Relaxed structures: Nb2AsP

A uniaxial stress strained Nb2AsP along [010]. Positive strain is tensile. Indices refer to the conventional cell of the ordered crystal (Pc). On the tetragonal axes of the simpler crystal in which As and P aren't told apart, [010] is of the type <110>. The atoms and the rest of the lattice relaxed, so that the only stress is the imposed one.

Nb2AsP (Pc), +0.5% uniaxial strain along [010], relaxed in PBE (GPAW):
{"group": "Pc", "cell": {"a": 4.822, "b": 4.844, "c": 6.258, "beta": 112.64}, "sites": [["As", "2a", 0.9138, 0.3774, 0.3331], ["Nb", "2a", 0.0063, 0.1197, 0.9998], ["Nb", "2a", 0.4941, 0.3685, 0.4993], ["P", "2a", 0.4206, 0.1269, 0.8372]]}

Nb2AsP (Pc), +1% uniaxial strain along [010], relaxed in PBE (GPAW):
{"group": "Pc", "cell": {"a": 4.822, "b": 4.868, "c": 6.246, "beta": 112.69}, "sites": [["As", "2a", 0.9139, 0.3773, 0.3334], ["Nb", "2a", 0.0062, 0.1196, 0.9995], ["Nb", "2a", 0.494, 0.3684, 0.4992], ["P", "2a", 0.4207, 0.1268, 0.8374]]}

Nb2AsP (Pc), +1.5% uniaxial strain along [010], relaxed in PBE (GPAW):
{"group": "Pc", "cell": {"a": 4.822, "b": 4.892, "c": 6.234, "beta": 112.73}, "sites": [["As", "2a", 0.914, 0.3773, 0.3336], ["Nb", "2a", 0.006, 0.1196, 0.9992], ["Nb", "2a", 0.4939, 0.3683, 0.4992], ["P", "2a", 0.4208, 0.1267, 0.8375]]}

Nb2AsP (Pc), +1.5% uniaxial strain along [010], other dimensions held, relaxed in PBE (GPAW):
{"group": "Pc", "cell": {"a": 4.821, "b": 4.892, "c": 6.272, "beta": 112.57}, "sites": [["As", "2a", 0.9139, 0.3773, 0.3332], ["Nb", "2a", 0.0061, 0.1196, 0.9996], ["Nb", "2a", 0.4941, 0.3684, 0.4996], ["P", "2a", 0.4206, 0.1266, 0.8372]]}
